Relaxed structures: GaSb

Films of GaSb with (001) faces were cut to different thicknesses. Each has the bulk's composition, and bare surfaces. The in-plane lattice was held at the bulk's, and all atoms relaxed.

GaSb (Pa-3), relaxed in PBE (GPAW):
{"group": "Pa-3", "cell": {"a": 7.596}, "sites": [["Ga", "8c", 0.1614, 0.6614, 0.8386], ["Sb", "8c", 0.1355, 0.1355, 0.1355]]}

The (001) surface of GaSb (Pa-3), 3.8 Å film, relaxed in PBE (GPAW):
8
Lattice="7.5956 0 0 0 7.5956 0 0 0 14.7075" pbc="T T F"
Sb 4.604 1.16 6.083
Sb 6.789 4.958 6.083
Ga 6.692 2.467 7.087
Ga 4.702 6.265 7.087
Ga 2.894 2.467 7.621
Ga 0.904 6.265 7.621
Sb 0.806 1.16 8.625
Sb 2.992 4.958 8.625

The (001) surface of GaSb (Pa-3), 7.5 Å film, relaxed in PBE (GPAW):
16
Lattice="7.5956 0 0 0 7.5956 0 0 0 18.4786" pbc="T T F"
Sb 4.869 1.008 6.114
Sb 6.525 4.806 6.114
Ga 3.203 2.444 7.59
Ga 0.595 6.242 7.59
Ga 6.368 2.624 7.66
Ga 5.025 6.422 7.66
Sb 1 1.185 8.387
Sb 2.798 4.983 8.387
Sb 4.798 2.613 10.091
Sb 6.596 6.411 10.091
Ga 2.571 1.173 10.819
Ga 1.227 4.971 10.819
Ga 7.001 1.354 10.889
Ga 4.393 5.152 10.889
Sb 1.071 2.789 12.365
Sb 2.727 6.587 12.365

The (001) surface of GaSb (Pa-3), 11.3 Å film, relaxed in PBE (GPAW):
24
Lattice="7.5956 0 0 0 7.5956 0 0 0 22.2498" pbc="T T F"
Sb 4.967 1.037 6.202
Sb 6.427 4.835 6.202
Ga 3.029 2.399 7.316
Ga 0.769 6.196 7.316
Ga 6.336 2.693 7.829
Ga 5.057 6.491 7.829
Sb 0.942 1.12 8.29
Sb 2.856 4.918 8.29
Sb 4.862 2.754 10.195
Sb 6.532 6.552 10.195
Ga 2.603 1.221 10.521
Ga 1.194 5.019 10.521
Ga 6.401 1.221 11.729
Ga 4.992 5.019 11.729
Sb 1.064 2.754 12.055
Sb 2.734 6.552 12.055
Sb 4.74 1.12 13.96
Sb 6.654 4.918 13.96
Ga 2.538 2.693 14.42
Ga 1.259 6.491 14.42
Ga 6.827 2.399 14.934
Ga 4.567 6.196 14.934
Sb 1.169 1.037 16.047
Sb 2.629 4.835 16.047
